Relaxed structures: Nb2IrAl3

In Nb2IrAl3, a fraction x of the Ir atoms was replaced by Rh. Every composition used one cell of 12 atoms with 2 of these sites, and the atoms and the lattice relaxed.

Nb2IrAl3 (P63/mmc), relaxed in r2SCAN (VASP):
{"group": "P6_3/mmc", "cell": {"a": 5.175, "c": 7.981}, "sites": [["Al", "6h", 0.1693, 0.3385, 0.75], ["Ir", "2a", 0, 0, 0], ["Nb", "4f", "1/3", "2/3", 0.0731]]}

Nb2IrAl3 (P63/mmc), relaxed in PBEsol (VASP):
{"group": "P6_3/mmc", "cell": {"a": 5.16, "c": 7.94}, "sites": [["Al", "6h", 0.1696, 0.3392, 0.75], ["Ir", "2a", 0, 0, 0], ["Nb", "4f", "1/3", "2/3", 0.0734]]}

Nb2IrAl3 (P63/mmc), relaxed in MS-B86bl (VASP):
{"group": "P6_3/mmc", "cell": {"a": 5.185, "c": 7.981}, "sites": [["Al", "6h", 0.1694, 0.3388, 0.75], ["Ir", "2a", 0, 0, 0], ["Nb", "4f", "1/3", "2/3", 0.0734]]}

Nb4IrRhAl6 (P-3m1), relaxed in PBEsol (VASP):
{"group": "P-3m1", "cell": {"a": 5.173, "c": 7.884}, "sites": [["Al", "6i", 0.1697, 0.3394, 0.7519], ["Ir", "1b", 0, 0, 0.5], ["Nb", "2d", "1/3", "2/3", 0.0731], ["Nb", "2d", "1/3", "2/3", 0.4272], ["Rh", "1a", 0, 0, 0]]}

Nb4IrRhAl6 (P-3m1), relaxed in MS-B86bl (VASP):
{"group": "P-3m1", "cell": {"a": 5.201, "c": 7.929}, "sites": [["Al", "6i", 0.1695, 0.339, 0.7517], ["Ir", "1b", 0, 0, 0.5], ["Nb", "2d", "1/3", "2/3", 0.0732], ["Nb", "2d", "1/3", "2/3", 0.4272], ["Rh", "1a", 0, 0, 0]]}

Nb2RhAl3 (P63/mmc), relaxed in PBEsol (VASP):
{"group": "P6_3/mmc", "cell": {"a": 5.188, "c": 7.825}, "sites": [["Al", "6h", 0.1698, 0.3396, 0.75], ["Nb", "4f", "1/3", "2/3", 0.0728], ["Rh", "2a", 0, 0, 0]]}

Nb2RhAl3 (P63/mmc), relaxed in MS-B86bl (VASP):
{"group": "P6_3/mmc", "cell": {"a": 5.217, "c": 7.876}, "sites": [["Al", "6h", 0.1696, 0.3393, 0.75], ["Nb", "4f", "1/3", "2/3", 0.0729], ["Rh", "2a", 0, 0, 0]]}
